Trigonal BaCuGe2 from first principles

BaCuGe2 was built from BaPdGe2 (R-3m) by replacing Pd by Cu.

Method
r2SCAN: meta-GGA DFT (our DFT code), gave the structure
PBEsol: plane-wave DFT (our DFT code), relaxed for itself

Computing times, on virtual CPUs of a shared Intel Xeon server
Method | k-points | One run
r2SCAN (our DFT code) | 10×10×10 | 87 s on 1 CPU
PBEsol (our DFT code) | 10×10×10 | 66 s on 1 CPU
MGGAC (VASP) | 10×10×10 | not given
MS2 (VASP) | 10×10×10 | not given
HSE06 (our DFT code) | 8×8×8 | 70 s on 4 CPUs
One run is the wall time to compute the 4-atom cell from scratch, at fixed geometry with those k-points, plus any analysis of its bands, orbitals and charges, which differs between methods.

The plasma energy is the unscreened one, from the bands' slopes on the Fermi surface, which was sampled on a fine grid of its own, and not on the k-mesh. It is not the plasmon's energy, which is shifted by transitions between bands. Among metals that have been measured, Drude fits to optical data mostly come within 10% of such values for simple and noble metals. They are up to about 40% lower for transition metals and their compounds, and lower still for strongly correlated ones. The mean over directions is a root mean square. The resistivity is only the part that phonons cause in a perfect, ordered crystal, by the Boltzmann equation with harmonic phonons and no thermal expansion. In tests, half of 74 compounds measured 1.1 to 2 times r2SCAN's value, or 1.2 to 2.1 times PBEsol's, in part from their defects. A quarter measured more, carbides often several times as much, and a few about a third less than was computed. The mean over directions is the inverse of the mean conductivity, and is near a polycrystal's value.

Structure
The crystal is trigonal, R-3m (No. 166, hexagonal axes), with a = 4.145 Å, c = 18.469 Å. Its sites are Ge 6c (0, 0, 0.2096); Cu 3b (0, 0, 1/2); Ba 3a (0, 0, 0).

Stability
At 0 K, r2SCAN finds no imaginary vibration in a supercell of 256 atoms.

Properties
Method | Formation energy (eV/atom) | Volume per atom (Å³) | Resistivity from phonons at 300 K (mean over directions), in μΩ cm | Drude plasma energy (mean over directions), in eV
r2SCAN | −0.368 | 22.90 | 30.1 | 4.14
PBEsol | −0.392 | 22.21 | 25.4 | 4.22

It has no band gap in r2SCAN. It has none in HSE06 either.